Relaxed structures: Cd3Hg2Te5

In Cd3Hg2Te5, one Te atom in 15 (next to 4 Cd) was replaced by S, Cl or As. All runs used one cell of 30 atoms, in which the atoms and the lattice relaxed.

Cd3Hg2Te5 (Cm), relaxed in r2SCAN:
{"group": "Cm", "cell": {"a": 8.039, "b": 23.193, "c": 4.643, "beta": 125.26}, "sites": [["Cd", "2a", 0, 0, 0.0001], ["Cd", "4b", 0.4998, 0.0998, 0.9997], ["Hg", "4b", 0.4994, 0.3001, 0.9994], ["Te", "2a", 0.2509, 0.5, 0.251], ["Te", "4b", 0.2493, 0.3002, 0.2492], ["Te", "4b", 0.2511, 0.0997, 0.2511]]}

Cd3Hg2Te5 (Cm), relaxed in PBEsol:
{"group": "Cm", "cell": {"a": 7.958, "b": 22.973, "c": 4.592, "beta": 125.21}, "sites": [["Cd", "2a", 0.0007, 0, 0.0006], ["Cd", "4b", 0.0002, 0.4003, 0], ["Hg", "4b", 0.4991, 0.3002, 0.9992], ["Te", "2a", 0.2513, 0.5, 0.2513], ["Te", "4b", 0.2486, 0.3001, 0.2487], ["Te", "4b", 0.2512, 0.0998, 0.2511]]}

S substituting for Te (next to 4 Cd) in Cd3Hg2Te5 (Cm), 1 in 15, relaxed in r2SCAN:
30
Lattice="-4.6104 0 -6.5163 -9.2188 0 6.5149 -2.3052 11.5128 -3.2582" pbc="T T T"
Te -6.903 9.264 -8.153
Hg -4.597 4.631 -6.489
Cd -9.213 9.218 -6.53
Cd -4.639 9.414 -6.413
Te -4.598 2.249 -4.895
Te -9.232 6.933 -4.863
Te -4.604 6.984 -4.894
Cd -6.908 2.295 -3.272
Cd -2.334 2.099 -3.155
Hg -11.557 6.921 -3.222
Hg -6.903 6.874 -3.24
Hg -2.292 6.882 -3.231
Te -6.88 9.254 -1.678
Te -6.868 0 -1.615
S -2.307 0 -1.63
Te -2.299 4.528 -1.636
Te -11.524 4.573 -1.648
Te -6.927 4.58 -1.605
Te -11.565 9.247 -1.578
Cd -4.428 0 -0.144
Cd -0.189 0 -0.13
Cd -9.212 0 -0.009
Hg -9.252 4.592 0.036
Hg -4.597 4.639 0.018
Cd -9.192 9.253 -0.045
Te -4.575 2.259 1.58
Te -9.219 6.939 1.61
Te -9.26 2.266 1.68
Cd -6.887 2.259 3.213
Te -6.959 0 4.907

S substituting for Te (next to 4 Cd) in Cd3Hg2Te5 (Cm), 1 in 15, relaxed in PBEsol:
30
Lattice="-4.5591 0 -6.4635 -9.1144 0 6.4608 -2.2796 11.4007 -3.2317" pbc="T T T"
Te -6.826 9.174 -8.088
Cd -9.111 9.131 -6.476
Hg -4.546 4.578 -6.437
Cd -4.589 9.324 -6.356
Te -4.546 2.227 -4.856
Te -4.552 6.913 -4.861
Te -9.127 6.864 -4.831
Cd -6.831 2.27 -3.244
Hg -6.824 6.815 -3.217
Hg -2.267 6.822 -3.205
Hg -11.421 6.857 -3.196
Cd -2.309 2.077 -3.124
Te -6.805 9.164 -1.665
Te -6.794 0 -1.601
S -2.283 0 -1.616
Te -11.392 4.53 -1.639
Te -6.848 4.537 -1.6
Te -2.272 4.488 -1.629
Te -11.437 9.155 -1.565
Cd -4.379 0 -0.143
Cd -0.19 0 -0.128
Cd -9.109 0 -0.005
Hg -9.142 4.544 0.036
Hg -4.544 4.586 0.015
Cd -9.089 9.164 -0.041
Te -4.526 2.236 1.566
Te -9.112 6.871 1.593
Te -9.157 2.246 1.667
Cd -6.81 2.236 3.191
Te -6.881 0 4.87

Cl substituting for Te (next to 4 Cd) in Cd3Hg2Te5 (Cm), 1 in 15, relaxed in r2SCAN:
30
Lattice="-4.6793 0 -6.5724 -9.3362 0 6.5569 -2.3396 11.5636 -3.2862" pbc="T T T"
Te -7.032 9.276 -8.199
Cd -9.358 9.244 -6.567
Cd -4.702 9.256 -6.6
Te -4.693 2.287 -4.913
Te -9.376 6.943 -4.935
Te -4.669 6.997 -4.92
Hg -7.034 6.892 -3.355
Cd -7.018 2.319 -3.281
Cd -2.362 2.307 -3.313
Hg -11.707 6.967 -3.281
Te -11.668 4.621 -1.663
Te -6.972 9.239 -1.667
Te -6.991 0 -1.64
Cl -2.332 0 -1.581
Te -7.036 4.621 -1.648
Te -2.329 4.566 -1.634
Te -11.69 9.305 -1.6
Hg -4.694 4.672 -0.069
Cd -13.959 0 -0.001
Cd -9.354 0 -0.031
Cd -4.727 0 0.05
Hg -9.368 4.596 0.005
Hg -13.987 4.671 -0.03
Cd -9.311 9.236 -0.039
Te -4.632 2.324 1.62
Te -9.328 6.942 1.623
Te -9.35 2.259 1.686
Cd -6.971 2.327 3.247
Hg -11.648 6.892 3.256
Te -7.009 0 4.895

Cl substituting for Te (next to 4 Cd) in Cd3Hg2Te5 (Cm), 1 in 15, relaxed in PBEsol:
30
Lattice="-4.6417 0 -6.5155 -9.206 0 6.4608 -2.3208 11.4488 -3.2577" pbc="T T T"
Te -6.967 9.181 -8.139
Cd -9.264 9.148 -6.519
Cd -4.667 9.17 -6.539
Te -4.646 2.268 -4.881
Te -9.274 6.872 -4.899
Te -4.621 6.92 -4.884
Cd -6.943 2.301 -3.261
Cd -2.346 2.279 -3.282
Hg -6.96 6.834 -3.322
Hg -11.585 6.899 -3.272
Te -11.532 4.574 -1.677
Te -6.884 9.149 -1.667
Te -6.905 0 -1.65
Cl -2.298 0 -1.595
Te -2.3 4.529 -1.626
Te -6.953 4.577 -1.641
Te -11.545 9.212 -1.621
Cd -13.826 0 -0.061
Cd -9.244 0 -0.062
Hg -13.834 4.614 -0.063
Hg -4.64 4.615 -0.065
Cd -9.201 9.149 -0.063
Cd -4.663 0 0.024
Hg -9.265 4.549 -0.014
Te -9.224 2.237 1.637
Te -4.563 2.3 1.591
Te -9.211 6.875 1.581
Cd -6.88 2.3 3.195
Hg -11.513 6.835 3.195
Te -6.908 0 4.822

As substituting for Te (next to 4 Cd) in Cd3Hg2Te5 (Cm), 1 in 15, relaxed in r2SCAN:
30
Lattice="-4.621 0 -6.5435 -9.1986 0 6.5127 -2.3105 11.5359 -3.2717" pbc="T T T"
Te -6.894 9.269 -8.181
Cd -9.219 9.245 -6.576
Hg -4.654 4.591 -6.515
Cd -4.638 9.437 -6.421
Te -4.611 6.958 -4.95
Te -4.584 2.267 -4.91
Te -9.208 6.933 -4.919
Cd -6.909 2.291 -3.304
Hg -11.534 6.931 -3.286
Hg -6.884 6.931 -3.259
Hg -2.344 6.945 -3.243
Cd -2.327 2.098 -3.15
Te -11.527 4.603 -1.67
Te -2.3 4.578 -1.678
Te -6.906 9.272 -1.669
Te -11.545 0 -1.626
Te -6.886 0 -1.633
As -2.297 0 -1.635
Te -6.898 4.602 -1.648
Te -11.548 9.235 -1.633
Cd -4.429 0 -0.16
Cd -0.201 0 -0.116
Cd -9.21 0 -0.015
Hg -9.224 4.605 -0.014
Hg -4.574 4.605 0.013
Cd -9.217 9.262 -0.032
Te -9.238 2.301 1.638
Te -4.596 2.264 1.603
Te -9.217 6.933 1.602
Cd -6.907 2.274 3.24

As substituting for Te (next to 4 Cd) in Cd3Hg2Te5 (Cm), 1 in 15, relaxed in PBEsol:
30
Lattice="-4.5751 0 -6.4777 -9.1043 0 6.4452 -2.2876 11.4199 -3.2389" pbc="T T T"
Te -6.823 9.175 -8.098
Hg -4.603 4.546 -6.454
Cd -9.127 9.155 -6.511
Cd -4.593 9.335 -6.357
Te -4.535 2.245 -4.859
Te -9.116 6.864 -4.877
Te -4.563 6.888 -4.902
Cd -6.839 2.265 -3.272
Hg -11.416 6.864 -3.258
Hg -6.819 6.864 -3.233
Hg -2.315 6.874 -3.215
Cd -2.305 2.084 -3.118
Te -2.276 4.532 -1.663
Te -11.409 4.557 -1.659
Te -6.838 9.179 -1.652
Te -11.431 0 -1.605
Te -6.816 0 -1.614
As -2.273 0 -1.614
Te -6.828 4.556 -1.638
Te -11.434 9.142 -1.616
Cd -4.391 0 -0.15
Cd -0.192 0 -0.102
Cd -9.117 0 -0.013
Hg -9.128 4.555 -0.019
Hg -4.532 4.556 0.005
Cd -9.125 9.171 -0.031
Te -4.551 2.241 1.587
Te -9.146 2.278 1.623
Te -9.122 6.863 1.58
Cd -6.838 2.249 3.208
